Crystal record: MgLa3Ru (Pm-3m)

This crystal was derived from MgLa3Fe (Pm-3m) by replacing Fe by Ru.

We optimised the atoms and lattice with plane-wave r2SCAN in VASP, keeping the symmetry. For comparison we relaxed it with the hybrid HSE06 (VASP), PBEsol (VASP) and the machine-learned potential MACE-MPA-0.

Computing times, on virtual CPUs of a shared Intel Xeon server
Method | k-points | One run
r2SCAN (VASP) | 8×8×8 | not given
PBEsol (VASP) | 8×8×8 | not given
rSCAN (VASP) | 8×8×8 | not given
r2SCAN-L (VASP) | 8×8×8 | not given
HSE06 (VASP) | 6×6×6 | not given
MACE-MPA-0 | n/a | under 1 s on 1 CPU
PBEsol+DMFT (w2dynamics) | 8×8×8 | 3.8 min on 8 CPUs
One run is the wall time to compute the 5-atom cell from scratch, at fixed geometry with those k-points, plus any analysis of its bands, orbitals and charges, which differs between methods. HSE06 (VASP) takes its exact exchange from every second k-point along each axis. DMFT's k-points and times are for primitive cells, which can have fewer atoms, and one run covers its bands and all the iterations of its loop.

A machine-learned potential finds that this structure, once disturbed, distorts and gains at least 13 meV per atom. HSE06 tends to make a metal's bands too wide and its moments too large, so a GGA is often nearer to measurement. The density of states is a broadened average over interpolated bands, and can be 20% or more from the value at the Fermi level itself.

The crystal is cubic (Pm-3m). Its primitive cell in POSCAR format:
MgLa3Ru
1.0
5.5326 0 0
0 5.5326 0
0 0 5.5326
Mg Ru La
1 1 3
Direct
0 0 0
0.5 0.5 0.5
0 0.5 0.5
0.5 0 0.5
0.5 0.5 0

Property | r2SCAN | HSE06 | PBEsol | MACE-MPA-0
Formation energy (eV/atom) | −0.209 | −0.235 | −0.107 | −0.169
Volume per atom (Å³) | 33.87 | 33.99 | 32.51 | 34.04
Bulk modulus (GPa) | n/a | n/a | n/a | 45
Density of states at E_F (states/eV per atom) | 0.92 | 0.60 | 0.97 | n/a

It has no band gap in r2SCAN. It has none in HSE06 either. Dynamical mean-field theory (PBEsol+DMFT in w2dynamics; U = 4.7 eV and J = 0.62 eV on Ru d; no 4f states) describes the paramagnet at 600 K. Such results depend on U and J. The paramagnet is a Fermi liquid. It has a mass enhancement of 1.0 and no large unscreened d moment.

At 0 K, MACE-MPA-0 finds no imaginary vibration in a supercell of 40 atoms.